Ba2HfTiS6 (P4mm)

Ba2HfTiS6 was built from Ba2HfTiO6 (Pm; itself made from BaTiO3 by substitution) by replacing O by S.

Structure relaxed by r2SCAN in the program VASP. Also run on that structure: the hybrid HSE06 (VASP). Relaxed separately: PBEsol (Quantum ESPRESSO).

Computing times, on virtual CPUs of a shared Intel Xeon server
Method | k-points | One run
r2SCAN (VASP) | 6×5×5 | not given
r2SCAN (GPAW) | 6×5×5 | 17 min on 8 CPUs
PBEsol (Quantum ESPRESSO) | 6×5×5 | not given
MS2 (VASP) | 6×5×5 | not given
TASK (GPAW) | 6×5×5 | 13 min on 4 CPUs
M08-HX (VASP) | 4×3×3 | not given
HSE06 (VASP) | 6×6×6 | not given
One run is the wall time to compute the 10-atom cell from scratch, at fixed geometry with those k-points, plus any analysis of its bands, orbitals and charges, which differs between methods. HSE06 (VASP) takes its exact exchange from every second k-point along each axis.

A machine-learned potential finds that this structure, once disturbed, distorts and gains at least 14 meV per atom. The formation energy's elemental references include the S8 molecule.

The crystal is tetragonal (P4mm). Its primitive cell in POSCAR format:
Ba2HfTiS6
1.0
4.9767 0 0.0102
0 6.9047 0
-0.0141 0 6.9047
S Ti Ba Hf
6 1 2 1
Direct
0.4828 0.2553 0.2505
0.9894 0 0.5058
0.4828 0.7447 0.2505
0.4828 0.7447 0.7611
0.9906 0.5 0.0058
0.4828 0.2553 0.7611
0.5432 0.5 0.0058
0.9964 0 0.0058
0.9964 0.5 0.5058
0.495 0 0.5058

At 0 K, the machine-learned potential SevenNet-l3i5 finds it unstable, with imaginary vibration at the zone centre (down to 63i cm⁻¹).

Band gap (eV): r2SCAN gives 0.34, HSE06 gives 0.86, PBEsol gives 0.00
Formation energy (eV/atom): r2SCAN gives −2.020, PBEsol gives −1.800
Volume per atom (Å³): r2SCAN gives 23.73, PBEsol gives 22.97
Harmonic-mean electron mass (m_e): r2SCAN gives 0.279
Harmonic-mean hole mass (m_e): r2SCAN gives 0.58

In r2SCAN the gap is indirect; the valence edge is mainly S p; the conduction edge is mainly Ti d and Hf d. M08-HX typically makes a semiconductor's gap 2.1 eV too wide. The hybrid M08-HX in the program VASP disagrees on the band gap, giving 3.27 eV.